Relaxed structures: SnPtSe4

Sheets with different numbers of (100) layers were taken from layered SnPtSe4, stacked as in the bulk. Indices refer to the conventional cell of the ordered crystal (C2/m). On the hexagonal axes of the simpler crystal in which Sn and Pt aren't told apart, (100) is of the type {0001}. Each sheet stands free in vacuum, and its atoms and in-plane lattice relaxed.

A sheet of SnPtSe4 (C2/m), 3 layers, relaxed in PBE+D3(BJ):
18
Lattice="3.792 0 0 0 6.554 0 0 0 26.9208" pbc="T T F"
Se 1.896 1.31 6.418
Se 0 4.253 6.564
Sn 0 0.054 7.9
Pt 1.896 3.325 7.966
Se 0 2.342 9.349
Se 1.896 5.383 9.417
Se 0 4.563 11.97
Se 1.896 1.012 12.063
Pt 0 0.049 13.46
Sn 1.896 3.326 13.46
Se 1.896 5.64 14.857
Se 0 2.089 14.95
Se 1.896 1.269 17.504
Se 0 4.31 17.572
Sn 0 0.044 19.021
Pt 1.896 3.327 18.954
Se 0 2.399 20.357
Se 1.896 5.342 20.503
